Relaxed structures: Ca2MgSe3

In Ca2MgSe3, every Ca atom was replaced by Sr or Ba. Each began in the structure of Ca2MgSe3, and the atoms and the lattice relaxed within its symmetry.

Ca2MgSe3 (Immm), relaxed in LAK (VASP):
{"group": "Immm", "cell": {"a": 4.096, "b": 5.884, "c": 12.307}, "sites": [["Ca", "4i", 0, 0, 0.3324], ["Mg", "2a", 0, 0, 0], ["Se", "2d", 0, 0.5, 0], ["Se", "4j", 0, 0.5, 0.3448]]}

Sr2MgSe3 (Immm), unstable to distortion according to a learned potential, relaxed in LAK (VASP):
{"group": "Immm", "cell": {"a": 4.243, "b": 6.208, "c": 12.832}, "sites": [["Mg", "2a", 0, 0, 0], ["Se", "2d", 0, 0.5, 0], ["Se", "4j", 0, 0.5, 0.3527], ["Sr", "4i", 0, 0, 0.3313]]}

Ba2MgSe3 (Immm), unstable to distortion according to a learned potential, relaxed in PBEsol (VASP):
{"group": "Immm", "cell": {"a": 4.312, "b": 6.387, "c": 13.15}, "sites": [["Ba", "4i", 0, 0, 0.3294], ["Mg", "2a", 0, 0, 0], ["Se", "2d", 0, 0.5, 0], ["Se", "4j", 0, 0.5, 0.3602]]}

Ba2MgSe3 (Immm), unstable to distortion according to a learned potential, relaxed in r2SCAN (VASP):
{"group": "Immm", "cell": {"a": 4.343, "b": 6.478, "c": 13.328}, "sites": [["Ba", "4i", 0, 0, 0.3299], ["Mg", "2a", 0, 0, 0], ["Se", "2d", 0, 0.5, 0], ["Se", "4j", 0, 0.5, 0.361]]}

Ba2MgSe3 (Immm), unstable to distortion according to a learned potential, relaxed in LAK (VASP):
{"group": "Immm", "cell": {"a": 4.377, "b": 6.577, "c": 13.451}, "sites": [["Ba", "4i", 0, 0, 0.3301], ["Mg", "2a", 0, 0, 0], ["Se", "2d", 0, 0.5, 0], ["Se", "4j", 0, 0.5, 0.3613]]}

Sr2MgSe3 (Immm), held on the lattice of Ca2MgSe3, relaxed in HSE06 (VASP):
{"group": "Immm", "cell": {"a": 4.075, "b": 5.843, "c": 12.245}, "sites": [["Mg", "2a", 0, 0, 0], ["Se", "2d", 0, 0.5, 0], ["Se", "4j", 0, 0.5, 0.3536], ["Sr", "4i", 0, 0, 0.3289]]}

Sr2MgSe3 (Immm), held on the lattice of Ca2MgSe3, relaxed in PBEsol (VASP):
{"group": "Immm", "cell": {"a": 4.046, "b": 5.788, "c": 12.143}, "sites": [["Mg", "2a", 0, 0, 0], ["Se", "2d", 0, 0.5, 0], ["Se", "4j", 0, 0.5, 0.3531], ["Sr", "4i", 0, 0, 0.3285]]}

Sr2MgSe3 (Immm), held on the lattice of Ca2MgSe3, relaxed in r2SCAN (VASP):
{"group": "Immm", "cell": {"a": 4.076, "b": 5.848, "c": 12.255}, "sites": [["Mg", "2a", 0, 0, 0], ["Se", "2d", 0, 0.5, 0], ["Se", "4j", 0, 0.5, 0.3535], ["Sr", "4i", 0, 0, 0.3287]]}

Sr2MgSe3 (Immm), held on the lattice of Ca2MgSe3, relaxed in LAK (VASP):
{"group": "Immm", "cell": {"a": 4.096, "b": 5.884, "c": 12.308}, "sites": [["Mg", "2a", 0, 0, 0], ["Se", "2d", 0, 0.5, 0], ["Se", "4j", 0, 0.5, 0.3539], ["Sr", "4i", 0, 0, 0.3286]]}
